Triclinic NaLi2H3I2ClBr3 from first principles

NaLi2H3I2ClBr3 was derived from LiHClBr (Cm) by replacing 66.7% of the Cl by I in an ordered pattern, then replacing 33.3% of the Li by Na in an ordered pattern.

We optimised the atoms and lattice with plane-wave PBEsol in our DFT code. We then ran the hybrid HSE06 (Quantum ESPRESSO) and the hybrid DD-RSH-CAM+SOC (our DFT code) on the result.

Computing times, on virtual CPUs of a shared AMD EPYC server
Method | k-points | One run
PBEsol (our DFT code) | 4×4×4 | 55 s on 1 CPU
r2SCAN (our DFT code) | 4×4×4 | 54 s on 1 CPU
HSE06 (Quantum ESPRESSO) | 2×2×2 | not given
DD-RSH-CAM+SOC (our DFT code) | 2×2×2 | 2.5 min on 2 CPUs
One run is the wall time to compute the 12-atom cell from scratch, at fixed geometry with those k-points, plus any analysis of its bands, orbitals and charges, which differs between methods. One run of DD-RSH-CAM+SOC (our DFT code) leaves out the run for its permittivity.

The formation energy's elemental references include the Br2 molecule and the I2 molecule. DD-RSH-CAM is a range-separated dielectric-dependent hybrid on PBE, with full exact exchange at short range and a share 1/ε∞ at long range. Its range is here the published mean, and isn't fitted. By the cell's electronic permittivity in r2SCAN, 1/ε∞ is 34.5%.

The crystal is triclinic, P1 (No. 1), with a = 7.322 Å, b = 7.512 Å, c = 7.560 Å, α = 60.7°, β = 74.4°, γ = 61.5°. Its sites are H (0.599, 0.705, 0.005), (0.525, 0.465, 0.644), (0.579, 0.068, 0.361); Na (0.937, 0.049, 0.993); Li (0.012, 0.667, 0.657), (0.979, 0.351, 0.335); I (0.385, 0.666, 0.015), (0.385, 0.023, 0.331); Cl (0.380, 0.399, 0.656); Br (0.893, 0.685, 0.996), (0.852, 0.444, 0.631), (0.867, 0.058, 0.377).

Property | Method and value
Band gap (eV) | PBEsol gives 3.95, HSE06 gives 5.16, DD-RSH-CAM+SOC gives 6.61
Formation energy (eV/atom) | PBEsol gives −0.936
Volume per atom (Å³) | PBEsol gives 26.53
Bulk modulus (GPa) | PBEsol gives 10

In PBEsol the gap is nearly direct in this ordered cell; the valence edge is mainly I p. Local-orbital LDA in the program SIESTA has no result, as its relaxation didn't settle in 14 steps. Local-orbital PBEsol in the program CP2K has no result, as its relaxation didn't settle in 14 steps.

At 0 K, PBEsol finds a vibration that is very soft or unstable.